Computed properties of RuNiCuAl3 (P4mm)

This crystal was modelled from PtNiCuAl3 (P4mm; itself made from NiAl by substitution) by replacing Pt by Ru.

How was it computed?
Structure relaxed by PBEsol in the program VASP. Relaxed separately: the machine-learned potential PET-OMat-S.

Computing times, on virtual CPUs of a shared Intel Xeon server
Method | k-points | One run
PBEsol (VASP) | 13×13×5 | 81 s on 1 CPU
PET-OMat-S | n/a | under 1 s on 1 CPU
One run is the wall time to compute the 6-atom cell from scratch, at fixed geometry with those k-points, plus any analysis of its bands, orbitals and charges, which differs between methods.

The properties listed below are for a state with no moment on Ni. The density of states is a broadened average over interpolated bands, and can be 20% or more from the value at the Fermi level itself.

Where are the atoms?
The crystal is tetragonal, P4mm (No. 99), with a = 2.967 Å, c = 8.633 Å. Its sites are Al 1b (1/2, 1/2, 0.831), 1b (1/2, 1/2, 0.508), 1b (1/2, 1/2, 0.161); Ni 1a (0, 0, 0.664); Cu 1a (0, 0, 0.337); Ru 1a (0, 0, 0.999).

What does the calculation predict?
Method | Formation energy (eV/atom) | Volume per atom (Å³) | Bulk modulus (GPa) | Density of states at E_F (states/eV per atom)
PBEsol | −0.549 | 12.66 | n/a | 0.38
PET-OMat-S | −0.542 | 12.99 | 152 | n/a

It has no band gap in PBEsol, and the states at the Fermi level are mainly Ru d and Ni d.

What is known of its stability?
At 0 K, PET-OMat-S finds no imaginary vibration in a supercell of 24 atoms.